Relaxed structures: CrIrGa2

In CrIrGa2, one Ir atom in 8 was replaced by Co, Ru or Rh. All runs used one cell of 32 atoms, in which the atoms and the lattice relaxed.

Co substituting for Ir in CrIrGa2 (Fm-3m), 1 in 8, spin-polarized, relaxed in PBEsol:
{"group": "Fm-3m", "cell": {"a": 12.011}, "sites": [["Co", "4b", 0, 0, 0.5], ["Cr", "8c", 0.25, 0.25, 0.25], ["Cr", "24e", 0, 0, 0.2493], ["Ga", "32f", 0.1218, 0.1218, 0.3782], ["Ga", "32f", 0.1252, 0.1252, 0.1252], ["Ir", "4a", 0, 0, 0], ["Ir", "24d", 0, 0.25, 0.25]]}

Co substituting for Ir in CrIrGa2 (Fm-3m), 1 in 8, spin-polarized, relaxed in r2SCAN:
{"group": "Fm-3m", "cell": {"a": 12.116}, "sites": [["Co", "4b", 0, 0, 0.5], ["Cr", "8c", 0.25, 0.25, 0.25], ["Cr", "24e", 0, 0, 0.2484], ["Ga", "32f", 0.1216, 0.1216, 0.3784], ["Ga", "32f", 0.1253, 0.1253, 0.1253], ["Ir", "4a", 0, 0, 0], ["Ir", "24d", 0, 0.25, 0.25]]}

Ru substituting for Ir in CrIrGa2 (Fm-3m), 1 in 8, spin-polarized, relaxed in PBEsol:
{"group": "Fm-3m", "cell": {"a": 12.043}, "sites": [["Cr", "8c", 0.25, 0.25, 0.25], ["Cr", "24e", 0, 0, 0.2491], ["Ga", "32f", 0.1239, 0.1239, 0.3761], ["Ga", "32f", 0.1253, 0.1253, 0.1253], ["Ir", "4a", 0, 0, 0], ["Ir", "24d", 0, 0.25, 0.25], ["Ru", "4b", 0, 0, 0.5]]}

Ru substituting for Ir in CrIrGa2 (Fm-3m), 1 in 8, spin-polarized, relaxed in r2SCAN:
{"group": "Fm-3m", "cell": {"a": 12.143}, "sites": [["Cr", "8c", 0.25, 0.25, 0.25], ["Cr", "24e", 0, 0, 0.249], ["Ga", "32f", 0.124, 0.124, 0.376], ["Ga", "32f", 0.1253, 0.1253, 0.1253], ["Ir", "4a", 0, 0, 0], ["Ir", "24d", 0, 0.25, 0.25], ["Ru", "4b", 0, 0, 0.5]]}

Rh substituting for Ir in CrIrGa2 (Fm-3m), 1 in 8, spin-polarized, relaxed in PBEsol:
{"group": "Fm-3m", "cell": {"a": 12.049}, "sites": [["Cr", "8c", 0.25, 0.25, 0.25], ["Cr", "24e", 0, 0, 0.2493], ["Ga", "32f", 0.1244, 0.1244, 0.3756], ["Ga", "32f", 0.1251, 0.1251, 0.1251], ["Ir", "4a", 0, 0, 0], ["Ir", "24d", 0, 0.25, 0.25], ["Rh", "4b", 0, 0, 0.5]]}

Rh substituting for Ir in CrIrGa2 (Fm-3m), 1 in 8, spin-polarized, relaxed in r2SCAN:
{"group": "Fm-3m", "cell": {"a": 12.158}, "sites": [["Cr", "8c", 0.25, 0.25, 0.25], ["Cr", "24e", 0, 0, 0.2489], ["Ga", "32f", 0.1244, 0.1244, 0.3756], ["Ga", "32f", 0.1251, 0.1251, 0.1251], ["Ir", "4a", 0, 0, 0], ["Ir", "24d", 0, 0.25, 0.25], ["Rh", "4b", 0, 0, 0.5]]}
